Relaxed structures: LaTaO4

Films of LaTaO4 with (100) faces were cut to different thicknesses. Each has the bulk's composition, and bare surfaces. Indices refer to the conventional cell of the ordered crystal (I-4m2). The in-plane lattice was held at the bulk's, and all atoms relaxed.

The (100) surface of LaTaO4 (I-4m2), 4.0 Å film, relaxed in PBEsol:
12
Lattice="11.8999 0 0 0 4.0171 0 0 0 15.0086" pbc="T T F"
O 8.121 2.009 6.064
O 1.438 0 6.396
O 4.917 0 6.585
La 5.892 2.009 6.814
Ta 3.004 0 7.321
O 3.403 2.009 7.323
O 9.353 0 7.686
Ta 8.954 2.009 7.687
La 11.842 0 8.195
O 10.867 2.009 8.424
O 7.388 2.009 8.612
O 2.171 0 8.944

The (100) surface of LaTaO4 (I-4m2), 6.0 Å film, relaxed in PBEsol:
18
Lattice="11.8999 0 0 0 4.0171 0 0 0 17.0172" pbc="T T F"
O 4.89 0 5.723
La 6.038 2.009 6.302
O 3.37 2.009 6.639
O 8.195 2.009 6.608
O 1.355 0 6.795
Ta 3.197 0 6.756
O 3.865 0 8.509
O 8.919 0 8.509
La 11.59 0 8.509
O 6.459 2.009 8.509
Ta 8.584 2.009 8.509
O 10.616 2.009 8.509
O 1.355 0 10.222
Ta 3.197 0 10.261
O 3.37 2.009 10.379
O 8.195 2.009 10.409
La 6.038 2.009 10.716
O 4.89 0 11.294

The (100) surface of LaTaO4 (I-4m2), 8.0 Å film, relaxed in PBEsol:
24
Lattice="11.8999 0 0 0 4.0171 0 0 0 19.0257" pbc="T T F"
O 4.938 0 6.047
O 1.416 0 6.377
La 5.99 2.009 6.37
O 8.288 2.009 6.372
O 3.497 2.009 6.945
Ta 3.13 0 6.979
Ta 8.798 2.009 8.145
O 10.824 2.009 8.177
O 9.076 0 8.262
La 11.874 0 8.304
O 6.781 2.009 8.506
O 2.738 0 8.77
O 8.688 2.009 10.256
O 0.831 0 10.52
La 5.924 2.009 10.721
O 4.874 0 10.849
O 3.126 2.009 10.764
Ta 2.849 0 10.88
Ta 9.08 2.009 12.047
O 9.447 0 12.081
O 7.366 2.009 12.649
La 0.04 0 12.656
O 2.338 0 12.653
O 10.888 2.009 12.979

The (100) surface of LaTaO4 (I-4m2), 10.0 Å film, relaxed in PBEsol:
30
Lattice="11.8999 0 0 0 4.0171 0 0 0 21.0343" pbc="T T F"
O 1.72 0 5.961
O 5.088 0 5.951
La 6.203 2.009 6.318
O 8.449 2.009 6.646
Ta 3.266 0 6.824
O 3.668 2.009 6.984
La 11.818 0 8.288
O 10.843 2.009 8.384
O 6.742 2.009 8.486
Ta 8.799 2.009 8.504
O 2.457 0 8.559
O 9.138 0 8.565
O 0.693 0 10.517
Ta 2.685 0 10.517
O 4.654 0 10.517
O 2.866 2.009 10.517
La 5.779 2.009 10.517
O 8.414 2.009 10.517
O 2.457 0 12.475
O 9.138 0 12.469
O 6.742 2.009 12.548
Ta 8.799 2.009 12.531
La 11.818 0 12.746
O 10.843 2.009 12.65
O 3.668 2.009 14.051
Ta 3.266 0 14.21
O 8.449 2.009 14.389
La 6.203 2.009 14.716
O 1.72 0 15.073
O 5.088 0 15.084
